Computed properties of Hf2ZrMoSi4 (Pmmm)

This crystal was modelled from Hf2TiMoSi4 (Pmm2; itself made from TiSi by substitution) by replacing Ti by Zr.

We optimised the atoms and lattice with plane-wave PBE in VASP, keeping the symmetry. For comparison we relaxed it with the machine-learned potential PET-OMAD-S.

Computing times, on virtual CPUs of a shared server
Method | k-points | One run
PBE (VASP) | 10×5×8 | 2.8 min on 4 CPUs
TPSS (VASP) | 10×5×8 | 27 min on 2 CPUs
PET-OMAD-S | n/a | under 1 s on 1 CPU
One run is the wall time to compute the 8-atom cell from scratch, at fixed geometry with those k-points, plus any analysis of its bands, orbitals and charges, which differs between methods.

A machine-learned potential finds that this structure, once disturbed, distorts and gains at least 317 meV per atom. The density of states is a broadened average over interpolated bands, and can be 20% or more from the value at the Fermi level itself.

Property | Method and value
Formation energy (eV/atom) | PBE gives −0.354, PET-OMAD-S gives −0.432
Volume per atom (Å³) | PBE gives 16.93, PET-OMAD-S gives 16.45
Density of states at E_F (states/eV per atom) | PBE gives 0.58

It has no band gap in PBE.

At 0 K, PET-OMAD-S finds it unstable, with imaginary vibration at the zone centre (down to 132i cm⁻¹).

{"space_group": "Pmmm (No. 47)", "abc_angstrom": [3.759, 4.727, 7.623], "angles": [90, 90, 90], "sites": [["Si", "2q", 0, 0, 0.2487], ["Si", "2t", 0.5, 0.5, 0.2429], ["Zr", "1b", 0.5, 0, 0], ["Mo", "1e", 0, 0.5, 0], ["Hf", "1g", 0, 0.5, 0.5], ["Hf", "1d", 0.5, 0, 0.5]]}